Relaxed structures from a DFT study of Mo on B's site in BN (P63/mmc)

They can include metastable forms and reference structures, such as a clean host or a free molecule. Learned potentials proposed many of the starting structures, and made any amorphous part.

A periodic cell (B47MoN48, charge +3), relaxed in DD-RSH-CAM:
96
Lattice="3.7508 -6.4965 6.5286 -7.5016 0 6.5286 -5.001 -8.662 0" pbc="T T T"
B -3.709 -9.492 1.623
B -2.388 -7.202 1.627
N -2.493 -5.774 1.616
B -3.684 -4.981 1.61
B -1.222 -5.048 1.595
N -3.746 -3.586 1.563
N -1.247 -3.613 1.583
B -2.49 -2.895 1.559
B 0.009 -2.917 1.594
N -2.52 -1.462 1.558
N 0.002 -1.454 1.611
B -1.28 -0.818 1.599
N -6.384 -8.009 1.76
N -3.621 -8.017 1.786
N -5.009 -5.628 1.775
Mo -5.005 -7.222 2.55
N -5 -7.219 4.658
B -3.749 -12.274 4.908
N -2.498 -11.552 4.921
N -5.002 -11.548 4.91
B -7.516 -10.113 4.915
B -5.001 -10.118 4.918
B -2.484 -10.118 4.915
N -8.754 -9.383 4.907
N -6.253 -9.385 4.905
N -3.747 -9.387 4.908
N -1.246 -9.386 4.906
B -6.301 -7.968 4.899
B -3.7 -7.969 4.898
B -8.769 -7.945 4.913
B -1.231 -7.947 4.907
N -7.504 -7.219 4.905
N -2.496 -7.219 4.903
N 0.003 -7.219 4.9
B -7.513 -5.767 4.912
B -2.49 -5.768 4.914
B 0.003 -5.776 4.901
B -5.002 -5.716 4.895
N -1.252 -5.052 4.903
N 1.249 -5.052 4.913
N -6.252 -5.049 4.898
N -3.75 -5.049 4.902
B -6.256 -3.59 4.905
B -3.753 -3.593 4.912
B -1.252 -3.608 4.909
N -5.002 -2.884 4.9
N -2.502 -2.886 4.907
B -5.008 -1.44 4.901
B -3.868 -13.69 8.136
N -6.263 -12.269 8.137
N -3.768 -12.263 8.143
B -7.51 -11.552 8.142
B -5.039 -11.53 8.132
B -2.582 -11.463 8.141
N -9.977 -10.141 8.126
N -7.498 -10.109 8.138
N -5.01 -10.098 8.128
N -2.524 -10.068 8.104
B -8.728 -9.4 8.131
B -6.255 -9.379 8.135
B -3.781 -9.352 8.117
B -1.26 -9.361 8.099
N -8.711 -7.947 8.125
N -6.241 -7.939 8.121
N -3.76 -7.926 8.114
N -1.261 -7.936 8.107
B -7.466 -7.213 8.128
B -5.003 -7.208 8.139
B -2.514 -7.21 8.123
B -0.025 -7.223 8.098
N -7.496 -5.775 8.13
N -5.007 -5.773 8.134
N -2.518 -5.776 8.131
N -0.046 -5.776 8.108
B -6.246 -5.057 8.139
B -3.76 -5.058 8.143
B -1.294 -5.044 8.124
N -6.249 -3.617 8.135
N -3.747 -3.621 8.142
B -4.987 -2.924 8.133
B -7.507 -14.437 11.427
N -8.753 -13.715 11.437
N -6.254 -13.716 11.446
B -8.748 -12.276 11.43
B -6.253 -12.272 11.432
N -7.499 -11.551 11.441
N -4.999 -11.55 11.432
B -7.494 -10.109 11.425
B -5.001 -10.102 11.424
N -6.248 -9.384 11.422
N -3.751 -9.38 11.427
B -6.247 -7.942 11.421
B -3.753 -7.936 11.423
N -5.001 -7.216 11.432
N -2.502 -7.217 11.436
B -5.001 -5.774 11.424

A periodic cell (B47MoN48, charge +2, net moment 1 μB), relaxed in DD-RSH-CAM:
96
Lattice="3.7508 -6.4965 6.5286 -7.5016 0 6.5286 -5.001 -8.662 0" pbc="T T T"
N -3.749 -3.59 1.54
B -2.496 -2.891 1.538
N -2.519 -1.461 1.525
B -3.708 -9.469 1.65
N -6.367 -8 1.618
B -2.423 -7.214 1.614
N -2.497 -5.776 1.596
B -1.235 -5.051 1.581
B -3.712 -5 1.594
N -1.249 -3.612 1.573
B 0.005 -2.907 1.598
N 0.004 -1.45 1.623
B -1.279 -0.782 1.559
N -3.624 -8.023 1.808
N -5.015 -5.626 1.791
Mo -5.038 -7.243 2.632
N -5 -7.218 4.803
B -3.748 -12.275 4.901
N -2.498 -11.552 4.909
N -5.001 -11.549 4.913
B -7.514 -10.111 4.913
B -5 -10.118 4.939
B -2.486 -10.117 4.922
N -8.753 -9.383 4.897
N -6.252 -9.385 4.929
N -3.747 -9.387 4.946
N -1.247 -9.385 4.903
B -8.767 -7.944 4.908
B -1.233 -7.946 4.913
N -7.504 -7.217 4.927
N -2.495 -7.218 4.942
N 0.003 -7.218 4.887
B -7.513 -5.767 4.932
B -2.49 -5.768 4.939
B 0.004 -5.775 4.892
N -1.25 -5.052 4.907
N 1.25 -5.052 4.891
N -6.253 -5.049 4.939
N -3.749 -5.049 4.944
B -6.256 -3.592 4.915
B -3.752 -3.594 4.922
B -1.251 -3.609 4.909
N -5.002 -2.885 4.903
N -2.501 -2.885 4.907
B -5.007 -1.44 4.89
B -6.294 -7.964 4.957
B -3.704 -7.965 4.967
B -5 -5.722 4.966
B -3.831 -13.706 8.101
N -6.259 -12.269 8.139
B -7.506 -11.553 8.142
B -5.025 -11.536 8.145
N -9.975 -10.143 8.121
N -7.496 -10.11 8.137
N -5.009 -10.099 8.136
N -2.525 -10.064 8.105
B -8.732 -9.399 8.124
B -6.254 -9.381 8.136
B -3.775 -9.356 8.117
B -1.259 -9.363 8.089
N -8.72 -7.947 8.104
N -6.244 -7.938 8.117
N -3.761 -7.925 8.111
N -1.261 -7.934 8.091
B -7.478 -7.216 8.117
B -5.004 -7.209 8.137
B -2.511 -7.211 8.116
B -0.019 -7.22 8.069
N -7.498 -5.776 8.121
N -5.007 -5.773 8.132
N -2.514 -5.775 8.127
N -0.04 -5.775 8.077
B -6.25 -5.055 8.137
B -3.756 -5.058 8.142
B -1.281 -5.047 8.116
N -6.25 -3.616 8.138
N -3.746 -3.622 8.139
B -4.988 -2.919 8.131
N -3.761 -12.263 8.162
B -2.558 -11.471 8.172
B -7.507 -14.437 11.409
N -8.752 -13.715 11.409
N -6.253 -13.715 11.427
B -8.749 -12.276 11.416
B -6.254 -12.272 11.422
N -7.5 -11.551 11.421
N -5 -11.549 11.431
B -7.496 -10.109 11.414
B -5.002 -10.102 11.416
N -6.249 -9.384 11.405
N -3.751 -9.381 11.419
B -6.247 -7.941 11.403
B -3.752 -7.936 11.406
N -5 -7.217 11.404
N -2.501 -7.217 11.413
B -5 -5.774 11.407

A periodic cell (B47MoN48, charge +1, net moment 2 μB), relaxed in DD-RSH-CAM:
96
Lattice="3.7508 -6.4965 6.5286 -7.5016 0 6.5286 -5.001 -8.662 0" pbc="T T T"
N -3.749 -3.583 1.514
B -2.501 -2.888 1.523
N -2.523 -1.461 1.511
B -3.713 -9.436 1.607
B -2.439 -7.227 1.608
N -2.499 -5.775 1.616
B -1.245 -5.051 1.595
B -3.733 -5.005 1.59
N -1.25 -3.611 1.573
B 0.002 -2.895 1.594
N 0 -1.448 1.615
B -1.284 -0.764 1.586
N -6.381 -8.009 1.712
N -3.621 -8.017 1.726
N -5.008 -5.63 1.718
Mo -5.003 -7.221 2.721
B -3.748 -12.274 4.898
N -2.499 -11.551 4.896
N -5.001 -11.549 4.917
B -7.512 -10.11 4.925
B -2.489 -10.115 4.918
N -8.753 -9.383 4.901
N -1.248 -9.385 4.892
B -8.765 -7.943 4.92
B -1.237 -7.945 4.908
N -5.001 -7.218 4.933
N 0.002 -7.218 4.877
B 0.004 -5.775 4.889
N -1.25 -5.052 4.909
N 1.25 -5.052 4.882
B -6.255 -3.596 4.914
B -3.752 -3.597 4.922
B -1.251 -3.609 4.911
N -5.002 -2.886 4.898
N -2.502 -2.886 4.909
B -5.006 -1.441 4.885
B -5.001 -10.117 4.959
N -6.253 -9.386 4.967
N -3.749 -9.387 4.964
B -6.288 -7.96 5.016
B -3.714 -7.961 5.012
N -7.505 -7.217 4.965
N -2.497 -7.218 4.958
B -7.512 -5.768 4.954
B -2.491 -5.769 4.952
B -5.002 -5.732 5.013
N -6.253 -5.049 4.963
N -3.749 -5.05 4.964
B -3.816 -13.717 8.127
N -6.258 -12.271 8.132
B -7.503 -11.554 8.134
B -5.014 -11.544 8.138
B -2.532 -11.494 8.131
N -9.976 -10.139 8.086
N -7.493 -10.113 8.127
N -5.006 -10.102 8.129
N -2.523 -10.069 8.07
B -8.734 -9.396 8.102
B -6.25 -9.384 8.132
B -3.768 -9.364 8.104
B -1.259 -9.368 8.062
N -8.712 -7.949 8.086
N -6.242 -7.94 8.12
N -3.761 -7.928 8.109
N -1.265 -7.933 8.075
B -7.481 -7.218 8.115
B -5.003 -7.211 8.138
B -2.511 -7.212 8.107
B -0.019 -7.22 8.059
N -7.499 -5.775 8.13
N -5.007 -5.773 8.133
N -2.516 -5.775 8.119
N -0.043 -5.776 8.068
B -6.254 -5.052 8.139
B -3.757 -5.056 8.138
B -1.278 -5.05 8.105
N -6.251 -3.614 8.132
N -3.747 -3.62 8.132
B -4.991 -2.909 8.117
N -3.762 -12.266 8.155
B -7.506 -14.436 11.405
N -8.752 -13.715 11.396
N -6.253 -13.715 11.422
B -8.749 -12.276 11.409
B -6.254 -12.272 11.419
N -7.5 -11.55 11.407
N -5.001 -11.549 11.434
B -7.497 -10.108 11.403
B -5.001 -10.103 11.411
N -6.249 -9.384 11.393
N -3.751 -9.382 11.41
B -6.248 -7.941 11.394
B -3.752 -7.937 11.397
N -5 -7.217 11.391
N -2.501 -7.218 11.4
B -4.999 -5.774 11.4

A periodic cell (B47MoN48, net moment 3 μB), relaxed in DD-RSH-CAM:
96
Lattice="3.7508 -6.4965 6.5286 -7.5016 0 6.5286 -5.001 -8.662 0" pbc="T T T"
N -3.618 -8.001 1.359
B -3.721 -9.403 1.497
N 0.002 -1.447 1.499
B -1.273 -0.733 1.502
B -2.459 -7.245 1.625
B 0 -2.884 1.595
N -2.506 -5.779 1.723
B -1.255 -5.057 1.681
N -1.247 -3.613 1.669
B -2.495 -2.882 1.726
N -2.513 -1.455 1.667
N -3.741 -3.579 1.839
B -3.747 -5.013 1.913
N -5.003 -5.657 2.036
B -3.762 -12.275 4.815
N -2.5 -11.557 4.828
N 1.246 -5.057 4.787
N -5 -11.55 4.873
B -7.497 -10.105 4.906
B -5 -10.104 4.893
B -2.504 -10.101 4.878
N -8.749 -9.385 4.883
N -6.247 -9.383 4.907
N -3.749 -9.385 4.903
N -1.251 -9.388 4.899
B -8.742 -7.945 4.856
B -6.245 -7.939 4.912
B -3.753 -7.937 4.921
B -1.254 -7.94 4.904
N -7.499 -7.219 4.896
N -4.999 -7.218 4.944
N -2.5 -7.219 4.925
N -0.002 -7.221 4.879
B -7.497 -5.777 4.904
B -4.999 -5.776 4.925
B -2.502 -5.775 4.929
B -0.008 -5.779 4.857
N -6.252 -5.053 4.936
N -1.25 -5.053 4.904
B -6.25 -3.612 4.917
B -3.748 -3.61 4.935
B -1.252 -3.609 4.901
N -4.999 -2.889 4.921
N -2.498 -2.886 4.926
B -4.995 -1.451 4.869
N -3.748 -5.052 4.951
Mo -1.241 -13.387 7.032
N -2.628 -14.493 7.873
B -3.788 -13.738 8.139
N -6.251 -3.617 8.143
N -6.249 -12.279 8.181
N -3.744 -12.274 8.235
B -7.495 -11.562 8.17
B -4.994 -11.557 8.206
N -9.981 -10.134 8.162
N -7.489 -10.122 8.181
N -5 -10.113 8.213
B -8.736 -9.401 8.186
B -6.245 -9.394 8.191
B -3.76 -9.374 8.248
N -8.713 -7.958 8.229
N -6.242 -7.95 8.187
N -3.758 -7.938 8.193
N -1.263 -7.938 8.239
B -7.484 -7.226 8.205
B -5.003 -7.222 8.172
B -2.509 -7.221 8.202
B -0.011 -7.226 8.215
N -7.502 -5.781 8.179
N -5.007 -5.78 8.161
N -2.514 -5.78 8.183
N -0.037 -5.785 8.222
B -6.257 -5.057 8.156
B -3.758 -5.062 8.161
B -1.267 -5.06 8.201
N -3.746 -3.623 8.171
B -4.996 -2.904 8.155
B -1.254 -9.372 8.331
B -2.505 -11.509 8.431
N -2.518 -10.073 8.355
N -8.752 -13.735 11.236
B -7.481 -14.462 11.27
N -6.247 -13.72 11.322
B -8.753 -12.263 11.257
B -3.752 -7.951 11.35
N -5.005 -7.231 11.316
N -2.498 -7.231 11.323
B -5.023 -5.8 11.265
B -6.241 -12.277 11.352
N -7.503 -11.559 11.362
N -5.002 -11.553 11.41
B -7.504 -10.103 11.407
B -5.002 -10.109 11.415
N -6.255 -9.39 11.414
N -3.753 -9.388 11.414
B -6.259 -7.947 11.383

A periodic cell (B47MoN48, charge -1), relaxed in DD-RSH-CAM:
96
Lattice="3.7508 -6.4965 6.5286 -7.5016 0 6.5286 -5.001 -8.662 0" pbc="T T T"
N -3.613 -8.02 1.398
B -3.71 -9.41 1.578
B -2.459 -7.241 1.581
N -2.497 -5.775 1.599
B -3.752 -5.013 1.595
N 0.002 -1.448 1.595
B -1.284 -0.74 1.593
B -1.254 -5.056 1.663
N -1.249 -3.611 1.695
B 0.001 -2.883 1.659
N -3.747 -3.583 1.762
B -2.502 -2.886 1.752
N -2.521 -1.46 1.758
B -3.764 -12.264 4.853
N -5.012 -11.542 4.879
N -2.517 -11.542 4.853
B -7.505 -10.103 4.914
B -5.005 -10.1 4.891
B -2.505 -10.106 4.888
N -8.753 -9.383 4.918
N -6.254 -9.381 4.908
N -3.754 -9.381 4.897
N -1.25 -9.384 4.911
B -8.751 -7.936 4.893
B -6.249 -7.938 4.899
B -3.751 -7.939 4.9
B -1.248 -7.942 4.913
N -7.497 -7.217 4.897
N -4.999 -7.219 4.908
N -2.5 -7.219 4.913
N 0 -7.218 4.914
B -7.495 -5.776 4.888
B -4.997 -5.779 4.904
B -2.501 -5.777 4.911
B -0.001 -5.772 4.895
N -6.245 -5.056 4.903
N -3.749 -5.054 4.917
N -1.254 -5.051 4.908
N 1.235 -5.043 4.855
B -6.248 -3.615 4.901
B -3.751 -3.611 4.919
B -1.256 -3.607 4.902
N -5 -2.892 4.919
N -2.504 -2.886 4.922
B -5.004 -1.446 4.907
Mo -1.246 -13.717 6.793
N -2.637 -14.514 7.918
N -1.252 -12.112 7.915
B -3.79 -13.734 8.104
N -3.755 -12.268 8.106
B -2.504 -11.505 8.105
N -6.252 -12.273 8.195
B -7.496 -11.556 8.203
B -4.996 -11.553 8.174
N -9.972 -10.139 8.233
N -7.487 -10.114 8.209
N -5.001 -10.104 8.201
B -8.733 -9.395 8.225
B -6.244 -9.386 8.208
B -3.76 -9.367 8.232
N -8.709 -7.95 8.237
N -6.239 -7.942 8.211
N -3.758 -7.929 8.222
B -7.482 -7.22 8.222
B -5.001 -7.212 8.207
B -2.508 -7.213 8.233
N -7.498 -5.775 8.201
N -5.005 -5.773 8.19
N -2.514 -5.775 8.207
N -0.04 -5.777 8.249
B -6.253 -5.052 8.199
B -3.755 -5.056 8.202
B -1.269 -5.054 8.225
N -6.249 -3.614 8.195
N -3.743 -3.62 8.195
B -4.989 -2.904 8.215
N -2.519 -10.069 8.256
B -1.256 -9.371 8.271
N -1.264 -7.932 8.264
B -0.014 -7.219 8.268
N -8.752 -13.716 11.144
B -7.502 -14.436 11.415
N -6.237 -13.705 11.39
B -8.753 -12.271 11.403
B -6.24 -12.266 11.385
N -7.486 -11.543 11.385
N -4.99 -11.548 11.403
B -7.498 -10.108 11.424
B -4.998 -10.108 11.416
N -6.248 -9.386 11.431
N -3.747 -9.394 11.415
B -3.75 -7.954 11.395
B -6.248 -7.942 11.427
N -4.999 -7.235 11.391
N -2.502 -7.236 11.398
B -5.002 -5.774 11.405

A periodic cell (B47MoN48, charge -2, net moment 1 μB), relaxed in DD-RSH-CAM:
96
Lattice="3.7508 -6.4965 6.5286 -7.5016 0 6.5286 -5.001 -8.662 0" pbc="T T T"
B -3.767 -5.013 1.583
B -1.291 -0.728 1.579
N -2.502 -5.771 1.679
B -1.262 -5.055 1.692
N -1.253 -3.608 1.707
B -0.003 -2.878 1.69
N -0.003 -1.446 1.675
B -3.726 -9.383 1.791
B -2.491 -7.241 1.792
N -3.753 -3.579 1.772
B -2.509 -2.882 1.769
N -2.527 -1.457 1.766
N -3.67 -7.989 1.876
B -3.759 -12.266 4.894
N -5.014 -11.541 4.899
N -2.518 -11.54 4.889
B -7.511 -10.099 4.907
B -5.008 -10.101 4.904
B -2.506 -10.113 4.909
N -8.76 -9.379 4.903
N -6.258 -9.379 4.909
N -3.758 -9.38 4.917
N -1.252 -9.383 4.916
B -8.758 -7.928 4.872
B -6.252 -7.936 4.895
B -3.753 -7.939 4.9
B -1.247 -7.942 4.924
N -7.498 -7.215 4.884
N -5.002 -7.217 4.919
N -2.501 -7.217 4.931
N -0.001 -7.217 4.919
B -7.498 -5.774 4.872
B -5 -5.778 4.906
B -2.501 -5.775 4.922
B 0.005 -5.768 4.915
N -6.247 -5.056 4.897
N -3.751 -5.054 4.922
N -1.256 -5.049 4.922
N 1.234 -5.043 4.891
B -6.251 -3.615 4.889
B -3.754 -3.61 4.916
B -1.256 -3.605 4.913
N -5.003 -2.893 4.911
N -2.508 -2.883 4.921
B -5.015 -1.445 4.891
Mo -1.003 -13.844 6.765
N -2.631 -14.538 7.773
N -1.23 -12.103 7.772
B -3.765 -13.747 7.98
N -3.747 -12.274 7.994
B -2.482 -11.52 7.981
B -4.984 -11.56 8.107
N -6.249 -12.273 8.152
B -7.495 -11.554 8.181
N -7.492 -10.111 8.194
N -4.999 -10.107 8.157
N -2.516 -10.076 8.202
B -6.245 -9.389 8.182
B -3.755 -9.372 8.192
B -1.26 -9.371 8.249
N -6.242 -7.943 8.19
N -3.76 -7.929 8.201
N -1.267 -7.93 8.248
B -7.49 -7.221 8.226
B -5.003 -7.212 8.192
B -2.509 -7.212 8.215
B -0.015 -7.216 8.244
N -7.501 -5.776 8.215
N -5.008 -5.772 8.177
N -2.513 -5.773 8.186
N -0.032 -5.777 8.194
B -3.756 -5.055 8.19
B -1.262 -5.055 8.188
B -6.257 -5.05 8.206
N -6.25 -3.611 8.213
N -3.744 -3.617 8.176
B -4.991 -2.898 8.224
N -9.98 -10.133 8.28
B -8.742 -9.39 8.258
N -8.718 -7.946 8.281
N -8.768 -13.706 11.094
B -7.523 -14.425 11.412
N -6.237 -13.696 11.359
B -8.756 -12.296 11.444
B -6.244 -12.261 11.359
N -7.488 -11.539 11.361
N -4.99 -11.545 11.38
B -7.5 -10.114 11.411
B -5.001 -10.106 11.397
N -6.25 -9.385 11.412
N -3.75 -9.396 11.398
B -3.757 -7.953 11.375
B -6.243 -7.939 11.416
N -5.004 -7.236 11.37
N -2.51 -7.243 11.374
B -4.981 -5.759 11.449

A periodic cell (B47MoN48, charge -3, net moment 2 μB), relaxed in DD-RSH-CAM:
96
Lattice="3.7508 -6.4965 6.5286 -7.5016 0 6.5286 -5.001 -8.662 0" pbc="T T T"
B -3.772 -5.03 1.533
N -2.501 -5.771 1.617
B -1.265 -5.059 1.64
B -2.5 -7.249 1.708
N -3.752 -3.584 1.702
N -1.252 -3.61 1.675
B -2.508 -2.883 1.716
B -0.003 -2.873 1.702
B -3.713 -9.374 1.829
N -2.526 -1.459 1.753
N 0.002 -1.448 1.792
B -1.282 -0.705 1.84
N -6.343 -7.984 1.919
N -3.651 -7.993 1.924
N 1.212 -5.035 4.831
B -3.768 -12.27 4.858
N -5.02 -11.537 4.878
N -2.52 -11.542 4.875
B -7.513 -10.095 4.892
B -5.009 -10.097 4.889
B -2.505 -10.116 4.897
N -8.754 -9.377 4.886
N -6.258 -9.378 4.9
N -3.755 -9.381 4.907
N -1.25 -9.385 4.903
B -8.751 -7.92 4.85
B -6.245 -7.932 4.854
B -3.749 -7.939 4.87
B -1.242 -7.942 4.9
N -7.487 -7.21 4.869
N -4.995 -7.216 4.904
N -2.497 -7.217 4.905
N 0 -7.217 4.889
B -7.493 -5.773 4.852
B -4.997 -5.78 4.874
B -2.504 -5.776 4.882
B 0 -5.761 4.861
N -6.241 -5.055 4.868
N -3.751 -5.052 4.885
N -1.266 -5.047 4.874
B -6.249 -3.614 4.854
B -3.755 -3.608 4.879
B -1.259 -3.604 4.881
N -5 -2.894 4.869
N -2.509 -2.882 4.896
B -5.016 -1.44 4.867
Mo -1.246 -13.932 6.862
N -1.253 -12.121 7.791
N -3.749 -12.266 8.139
B -2.484 -11.522 8.053
N -6.24 -7.942 8.149
B -3.748 -13.743 8.24
N -6.25 -12.272 8.152
B -7.493 -11.557 8.161
B -4.983 -11.56 8.15
N -9.971 -10.135 8.241
N -7.485 -10.114 8.154
N -4.999 -10.105 8.155
N -2.514 -10.071 8.212
B -8.736 -9.392 8.193
B -6.241 -9.387 8.151
B -3.754 -9.371 8.191
B -1.255 -9.371 8.212
N -8.715 -7.95 8.178
N -3.757 -7.929 8.182
N -1.266 -7.931 8.203
B -7.491 -7.222 8.155
B -5.001 -7.211 8.169
B -2.507 -7.21 8.19
B -0.012 -7.216 8.228
N -7.499 -5.776 8.161
N -5.006 -5.772 8.154
N -2.513 -5.773 8.155
N -0.034 -5.778 8.192
B -3.755 -5.055 8.171
B -1.26 -5.056 8.171
B -6.257 -5.049 8.176
N -6.25 -3.61 8.188
N -3.744 -3.618 8.154
B -4.991 -2.896 8.198
N -8.755 -13.703 11.194
N -6.215 -13.697 11.346
B -8.752 -12.294 11.45
B -6.236 -12.274 11.364
N -7.484 -11.543 11.387
N -4.985 -11.544 11.368
B -7.496 -10.118 11.408
B -4.994 -10.108 11.376
N -6.246 -9.391 11.389
N -3.744 -9.394 11.365
B -6.236 -7.941 11.396
B -3.748 -7.944 11.364
N -5.001 -7.245 11.379
N -2.499 -7.243 11.378
B -7.508 -14.41 11.586
B -4.994 -5.751 11.583

A periodic cell (B47MoN48, net moment 1 μB), relaxed in DD-RSH-CAM:
96
Lattice="3.7508 -6.4965 6.5286 -7.5016 0 6.5286 -5.001 -8.662 0" pbc="T T T"
N -3.622 -8.029 1.492
B -3.709 -9.431 1.629
B -2.456 -7.238 1.636
N -2.5 -5.778 1.641
B -3.748 -5.014 1.65
N 0.004 -1.452 1.628
B -1.279 -0.745 1.647
B -1.253 -5.057 1.675
N -1.249 -3.613 1.695
B -2.501 -2.887 1.744
B 0.001 -2.891 1.666
N -3.749 -3.583 1.753
N -2.52 -1.46 1.753
B -3.763 -12.268 4.846
N -2.505 -11.545 4.806
N -5.005 -11.547 4.882
B -7.5 -10.108 4.905
B -5.004 -10.103 4.888
B -2.505 -10.098 4.859
N -8.752 -9.385 4.889
N -6.252 -9.384 4.903
N -3.752 -9.383 4.887
N -1.251 -9.383 4.885
B -8.742 -7.944 4.858
B -6.248 -7.941 4.894
B -3.754 -7.938 4.9
B -1.253 -7.938 4.91
N -7.5 -7.22 4.884
N -5.002 -7.219 4.91
N -2.502 -7.219 4.913
N -0.001 -7.218 4.924
B -7.498 -5.777 4.881
B -5.001 -5.779 4.906
B -2.503 -5.776 4.917
B -0.005 -5.774 4.912
N -6.251 -5.055 4.9
N -3.752 -5.054 4.919
N -1.253 -5.053 4.918
N 1.242 -5.047 4.881
B -6.251 -3.614 4.894
B -3.751 -3.613 4.917
B -1.254 -3.61 4.908
N -5.002 -2.89 4.907
N -2.502 -2.888 4.921
B -4.996 -1.451 4.873
Mo -1.227 -13.707 6.936
N -2.618 -14.502 8.038
N -1.264 -12.119 8.013
N -3.757 -12.264 8.14
B -3.79 -13.726 8.158
N -6.252 -12.271 8.183
B -7.495 -11.555 8.185
B -5 -11.546 8.174
B -2.52 -11.493 8.157
N -9.969 -10.145 8.233
N -7.487 -10.114 8.194
N -5.002 -10.101 8.191
B -8.731 -9.397 8.219
B -6.244 -9.383 8.193
B -3.763 -9.362 8.221
N -8.712 -7.952 8.234
N -6.241 -7.94 8.199
N -3.759 -7.926 8.207
N -1.262 -7.93 8.247
B -7.482 -7.219 8.214
B -5.002 -7.211 8.192
B -2.508 -7.213 8.215
N -7.499 -5.776 8.2
N -5.004 -5.773 8.183
N -2.511 -5.774 8.201
N -0.036 -5.776 8.247
B -6.254 -5.054 8.191
B -3.755 -5.058 8.183
B -1.267 -5.051 8.21
N -6.249 -3.616 8.192
N -3.742 -3.622 8.191
B -4.989 -2.911 8.206
N -2.521 -10.063 8.256
B -1.256 -9.367 8.263
B -0.012 -7.219 8.259
B -7.473 -14.452 11.272
N -8.746 -13.711 11.256
N -6.245 -13.713 11.327
B -6.242 -12.267 11.337
B -8.751 -12.239 11.271
N -7.496 -11.545 11.325
N -2.499 -7.225 11.344
N -4.999 -11.55 11.392
B -7.502 -10.097 11.391
B -5.002 -10.107 11.409
N -6.252 -9.385 11.421
N -3.751 -9.388 11.411
B -3.755 -7.951 11.381
B -6.254 -7.942 11.435
N -5 -7.229 11.412
B -5.013 -5.781 11.43

A periodic cell (B47MoN48, charge +1, net moment 2 μB), relaxed in HSE06:
96
Lattice="3.7508 -6.4965 6.5286 -7.5016 0 6.5286 -5.001 -8.662 0" pbc="T T T"
N -6.372 -8.003 1.541
N -3.629 -8.009 1.541
N -5.006 -5.636 1.545
B -3.717 -9.431 1.661
B -2.441 -7.222 1.664
N -2.497 -5.772 1.658
B -3.731 -5.007 1.682
B -1.243 -5.05 1.676
N -1.249 -3.609 1.697
B -2.499 -2.887 1.749
B 0.002 -2.893 1.672
N 0.001 -1.446 1.653
B -1.279 -0.759 1.677
N -3.748 -3.583 1.761
N -2.52 -1.457 1.757
B -3.762 -12.265 4.835
N -2.503 -11.546 4.822
N 1.246 -5.053 4.824
N -5.001 -11.549 4.891
B -7.497 -10.108 4.925
B -5.002 -10.103 4.906
B -2.505 -10.093 4.875
N -8.75 -9.385 4.908
N -6.25 -9.384 4.919
N -3.751 -9.382 4.902
N -1.251 -9.383 4.899
B -8.739 -7.945 4.878
B -6.247 -7.94 4.915
B -3.754 -7.937 4.918
B -1.255 -7.938 4.914
N -7.499 -7.219 4.9
N -5.001 -7.218 4.924
N -2.501 -7.218 4.924
N -0.001 -7.218 4.901
B -7.498 -5.776 4.898
B -5.001 -5.777 4.925
B -2.504 -5.776 4.929
B -0.013 -5.778 4.882
N -6.252 -5.053 4.915
N -3.751 -5.054 4.934
N -1.252 -5.054 4.918
B -6.249 -3.613 4.91
B -3.749 -3.612 4.935
B -1.253 -3.61 4.917
N -5 -2.889 4.924
N -2.499 -2.888 4.937
B -4.991 -1.453 4.89
Mo -1.246 -13.713 7.039
B -3.809 -13.713 8.189
N -6.256 -12.269 8.187
N -3.76 -12.264 8.168
B -7.501 -11.549 8.184
B -5.011 -11.541 8.183
B -2.53 -11.496 8.194
N -9.977 -10.134 8.239
N -7.493 -10.109 8.192
N -5.004 -10.1 8.188
B -8.734 -9.392 8.223
B -6.249 -9.381 8.185
B -3.766 -9.362 8.214
N -8.714 -7.946 8.242
N -6.242 -7.939 8.187
N -3.758 -7.927 8.195
N -1.262 -7.932 8.244
B -7.479 -7.216 8.207
B -5.002 -7.211 8.178
B -2.51 -7.213 8.208
N -7.498 -5.773 8.191
N -5.006 -5.771 8.181
N -2.515 -5.773 8.201
B -6.253 -5.051 8.18
B -3.758 -5.054 8.175
B -1.274 -5.048 8.211
N -6.25 -3.611 8.188
N -3.746 -3.617 8.193
B -4.992 -2.905 8.204
N -2.519 -10.07 8.258
B -1.257 -9.368 8.266
B -0.016 -7.218 8.262
N -0.039 -5.774 8.252
B -7.467 -14.458 11.297
B -8.753 -12.232 11.294
N -7.5 -11.546 11.35
B -5.037 -5.794 11.296
N -8.752 -13.715 11.355
N -6.247 -13.715 11.353
B -6.242 -12.266 11.36
N -5.001 -11.549 11.408
B -7.503 -10.095 11.402
B -5.002 -10.106 11.415
N -6.253 -9.384 11.421
N -3.751 -9.384 11.417
B -3.751 -7.952 11.367
B -6.262 -7.945 11.404
N -5.003 -7.222 11.353
N -2.499 -7.223 11.36
